Relaxed structures: Ga2NP

In Ga2NP, every Ga atom was replaced by Al or In. Each began in the structure of Ga2NP, and the atoms and the lattice relaxed within its symmetry.

Ga2NP (P-4m2), relaxed in PBE (VASP):
{"group": "P-4m2", "cell": {"a": 3.586, "c": 9.866}, "sites": [["Ga", "1a", 0, 0, 0], ["Ga", "1d", 0, 0, 0.5], ["Ga", "2f", 0.5, 0.5, 0.2041], ["N", "2g", 0, 0.5, 0.099], ["P", "2g", 0, 0.5, 0.6474]]}

Ga2NP (P-4m2), relaxed in PBEsol (GPAW):
{"group": "P-4m2", "cell": {"a": 3.582, "c": 9.8}, "sites": [["Ga", "1a", 0, 0, 0], ["Ga", "1d", 0, 0, 0.5], ["Ga", "2f", 0.5, 0.5, 0.2019], ["N", "2g", 0, 0.5, 0.0979], ["P", "2g", 0, 0.5, 0.6486]]}

Ga2NP (P-4m2), relaxed in LDA (CP2K):
{"group": "P-4m2", "cell": {"a": 3.525, "c": 9.675}, "sites": [["Ga", "1a", 0, 0, 0], ["Ga", "1d", 0, 0, 0.5], ["Ga", "2f", 0.5, 0.5, 0.2033], ["N", "2g", 0, 0.5, 0.0986], ["P", "2g", 0, 0.5, 0.6478]]}

Al2NP (P-4m2), relaxed in PBE (VASP):
{"group": "P-4m2", "cell": {"a": 3.553, "c": 9.477}, "sites": [["Al", "1a", 0, 0, 0], ["Al", "1d", 0, 0, 0.5], ["Al", "2f", 0.5, 0.5, 0.1879], ["N", "2g", 0, 0.5, 0.0891], ["P", "2g", 0, 0.5, 0.6557]]}

Al2NP (P-4m2), relaxed in PBEsol (GPAW):
{"group": "P-4m2", "cell": {"a": 3.549, "c": 9.354}, "sites": [["Al", "1a", 0, 0, 0], ["Al", "1d", 0, 0, 0.5], ["Al", "2f", 0.5, 0.5, 0.1855], ["N", "2g", 0, 0.5, 0.0874], ["P", "2g", 0, 0.5, 0.6569]]}

Al2NP (P-4m2), relaxed in LDA (CP2K):
{"group": "P-4m2", "cell": {"a": 3.503, "c": 9.336}, "sites": [["Al", "1a", 0, 0, 0], ["Al", "1d", 0, 0, 0.5], ["Al", "2f", 0.5, 0.5, 0.1875], ["N", "2g", 0, 0.5, 0.0887], ["P", "2g", 0, 0.5, 0.6558]]}

In2NP (P-4m2), relaxed in PBE (VASP):
{"group": "P-4m2", "cell": {"a": 3.924, "c": 10.77}, "sites": [["In", "1a", 0, 0, 0], ["In", "1d", 0, 0, 0.5], ["In", "2f", 0.5, 0.5, 0.2046], ["N", "2g", 0, 0.5, 0.0997], ["P", "2g", 0, 0.5, 0.6472]]}

In2NP (P-4m2), relaxed in r2SCAN (VASP):
{"group": "P-4m2", "cell": {"a": 3.899, "c": 10.598}, "sites": [["In", "1a", 0, 0, 0], ["In", "1d", 0, 0, 0.5], ["In", "2f", 0.5, 0.5, 0.2031], ["N", "2g", 0, 0.5, 0.0985], ["P", "2g", 0, 0.5, 0.6481]]}

In2NP (P-4m2), relaxed in LDA (CP2K):
{"group": "P-4m2", "cell": {"a": 3.854, "c": 10.546}, "sites": [["In", "1a", 0, 0, 0], ["In", "1d", 0, 0, 0.5], ["In", "2f", 0.5, 0.5, 0.2039], ["N", "2g", 0, 0.5, 0.0993], ["P", "2g", 0, 0.5, 0.6476]]}

Al2NP (P-4m2), held on the lattice of Ga2NP, relaxed in PBE (VASP):
{"group": "P-4m2", "cell": {"a": 3.586, "c": 9.866}, "sites": [["Al", "1a", 0, 0, 0], ["Al", "1d", 0, 0, 0.5], ["Al", "2f", 0.5, 0.5, 0.1922], ["N", "2g", 0, 0.5, 0.0919], ["P", "2g", 0, 0.5, 0.6536]]}

Al2NP (P-4m2), held on the lattice of Ga2NP, relaxed in r2SCAN (VASP):
{"group": "P-4m2", "cell": {"a": 3.554, "c": 9.734}, "sites": [["Al", "1a", 0, 0, 0], ["Al", "1d", 0, 0, 0.5], ["Al", "2f", 0.5, 0.5, 0.1915], ["N", "2g", 0, 0.5, 0.0914], ["P", "2g", 0, 0.5, 0.6541]]}

Al2NP (P-4m2), held on the lattice of Ga2NP, relaxed in LDA (CP2K):
{"group": "P-4m2", "cell": {"a": 3.525, "c": 9.675}, "sites": [["Al", "1a", 0, 0, 0], ["Al", "1d", 0, 0, 0.5], ["Al", "2f", 0.5, 0.5, 0.1914], ["N", "2g", 0, 0.5, 0.0913], ["P", "2g", 0, 0.5, 0.654]]}
